InB4P4Sb (R3m)

This crystal was derived from InAl4P4Sb (R3m; itself made from AlP by substitution) by replacing Al by B.

How was it computed?
We optimised the atoms and lattice with plane-wave r2SCAN in VASP, keeping the symmetry. For comparison we relaxed it with the machine-learned potential PET-OMAD-S.

Computing times, on virtual CPUs of a shared AMD EPYC server
Method | k-points | One run
r2SCAN (VASP) | 10×10×10 | 3.9 min on 4 CPUs
LAK (VASP) | 10×10×10 | 12 min on 2 CPUs
TASK (VASP) | 10×10×10 | 6.7 min on 2 CPUs
HSE06 (VASP) | 6×6×6 | 41 min on 16 CPUs
PET-OMAD-S | n/a | under 1 s on 1 CPU
One run is the wall time to compute the 10-atom cell from scratch, at fixed geometry with those k-points, plus any analysis of its bands, orbitals and charges, which differs between methods.

An atom moved by 1.3 Å as the cell relaxed, so its bonds may not be those that it was built with. The cell's proportions changed by 29% as it relaxed. A machine-learned potential finds that this structure, once disturbed, distorts and gains at least 93 meV per atom. The formation energy's elemental references include orthorhombic P. The density of states is a broadened average over interpolated bands, and can be 20% or more from the value at the Fermi level itself.

Where are the atoms?
The crystal is trigonal (R3m). Its primitive cell in JSON:
{"lattice_angstrom": [[-3.2449, 0.0, 0.0], [-1.6225, 2.8102, 0.0], [1.6225, -0.9367, -17.0464]], "species": ["B", "B", "B", "B", "P", "P", "P", "P", "In", "Sb"], "fractional": [[0.0271, 0.0271, 0.0812], [0.1795, 0.1795, 0.5384], [0.7947, 0.7947, 0.3842], [0.4104, 0.4104, 0.2311], [0.2173, 0.2173, 0.652], [0.8332, 0.8332, 0.4995], [0.4487, 0.4487, 0.3462], [0.0641, 0.0641, 0.1924], [0.6045, 0.6045, 0.8134], [0.6705, 0.6705, 0.0116]]}

What does the calculation predict?
Property | r2SCAN | PET-OMAD-S
Formation energy (eV/atom) | −0.051 | −0.029
Volume per atom (Å³) | 15.54 | 15.18
Density of states at E_F (states/eV per atom) | 0.15 | n/a

It has no band gap in r2SCAN.

What is known of its stability?
At 0 K, PET-OMAD-S finds a vibration that is very soft or unstable.